Relaxed structures: TiFe3N

In TiFe3N, every Ti atom was replaced by V, Cr, Ni or Re. Each began in the structure of TiFe3N, and the atoms and the lattice relaxed within its symmetry.

NiFe3N (Pm-3m), spin-polarized, relaxed in PBEsol (GPAW):
{"group": "Pm-3m", "cell": {"a": 3.731}, "sites": [["Fe", "3c", 0, 0.5, 0.5], ["N", "1b", 0.5, 0.5, 0.5], ["Ni", "1a", 0, 0, 0]]}
